Trigonal BaFe2TiO6 from first principles

The starting structure is that of BaB2ZrO6 (R-3c), with B replaced by Fe, and Zr replaced by Ti.

Method
VASP relaxed the atoms and the lattice in PBE+U, with PBE PAW potentials (O, Ti_pv, Fe_pv, Ba_sv_GW), a 520 eV cutoff, Gaussian smearing of 0.05 eV, U = 5.3 eV on Fe d and 5×5×5 k-points along the computed cell's own vectors. r2SCAN was run once at that geometry, with no U, from the same starting spins. The spins are collinear and spin–orbit coupling is left out, so no moment has an orbital part. An atom's moment is the part within a sphere round it, so the atoms' moments needn't add up to the cell's. In a test, such moments on V to Ni lay typically 0.2 to 0.4 μB from measured ordered moments. In a test, a search of spin orders like the one below ended with antiparallel spins for three in four known antiferromagnets, and with parallel ones for seven in eight ferromagnets.

Computing times, on virtual CPUs of a shared Intel Xeon server
Method | k-points | Work | Runs | Total CPU time
PBE+U (VASP) | 5×5×5 | 1 cell of 20 atoms, relaxed | 6 | 2.5 h
r2SCAN (VASP) | 5×5×5 | 1 cell of 20 atoms, fixed geometry | 1 | 48 min
A total includes any relaxation, mostly from another method's geometry, and further runs for band edges, spin states, other properties or references, whose cells and meshes can differ.

The atoms moved far, or the cell changed much in shape, as it relaxed. So its bonds may not be those of the starting structure. The PBE+U formation energy is against the pure elements, each relaxed by the same method but with no U on Fe. It includes the fitted corrections of Wang et al. (2021) that the Materials Project uses: −0.687 eV for each O and −2.256 eV for each Fe. In a test on known compounds, such values lay typically 0.05 eV per atom from measured enthalpies, and over 0.18 in one case of ten. It doesn't show whether the crystal is stable against other compounds.

Results
Net spin moment of the 20-atom cell: PBE+U gives 0.00 μB, r2SCAN gives 0.00 μB
Formation energy: PBE+U gives −2.571 eV/atom
Volume: PBE+U gives 14.76 Å³ per atom

In PBE+U the state given has antiparallel spins that cancel, and a gap at the computed k-points. Its spins started with sizes of 5 μB on Fe. The crystal was first relaxed from a start with parallel spins, and two other patterns of signs were then tried at that geometry. The lower lay 25 meV per atom of Fe below the first state, so it was relaxed in its turn and is the one given. The first had parallel spins, with a net moment of 20.00 μB for this cell. An order that wasn't tried may lie lower. The relaxation kept the symmetry of the atoms and their starting spins. Any distortions of under 0.02 Å were then averaged out.

Structure
The crystal is trigonal (R-3c). Its 20-atom cell in JSON:
{"lattice_angstrom": [[-2.6063, 4.5142, 0.0], [2.6063, 4.5142, 0.0], [-2.6063, -1.5047, -12.5488]], "species": ["O", "O", "O", "O", "O", "O", "O", "O", "O", "O", "O", "O", "Ti", "Ti", "Fe", "Fe", "Fe", "Fe", "Ba", "Ba"], "fractional": [[0.7921, 0.0661, 0.5837], [0.9823, 0.3758, 0.0837], [0.3581, 0.9339, 0.9163], [0.2921, 0.7256, 0.0837], [0.2079, 0.9339, 0.4163], [0.7079, 0.2744, 0.9163], [0.0177, 0.6242, 0.9163], [0.1419, 0.3758, 0.5837], [0.8581, 0.6242, 0.4163], [0.5177, 0.2744, 0.4163], [0.4823, 0.7256, 0.5837], [0.6419, 0.0661, 0.0837], [0.0, 0.0, 0.0], [0.5, 0.0, 0.5], [0.6615, 0.6771, 0.0156], [0.8385, 0.3229, 0.4844], [0.3385, 0.3229, 0.9844], [0.1615, 0.6771, 0.5156], [0.75, 0.5, 0.75], [0.25, 0.5, 0.25]]}

Spin moments in μB, in the same order of atoms:
PBE+U: −0.02 0.02 −0.02 0.02 0.02 −0.02 −0.02 −0.02 0.02 0.02 −0.02 0.02 0.00 0.00 4.25 4.25 −4.25 −4.25 −0.01 0.01
r2SCAN: −0.04 0.04 −0.04 0.04 0.04 −0.04 −0.04 −0.04 0.04 0.04 −0.04 0.04 0.00 0.00 4.06 4.06 −4.06 −4.06 −0.01 0.01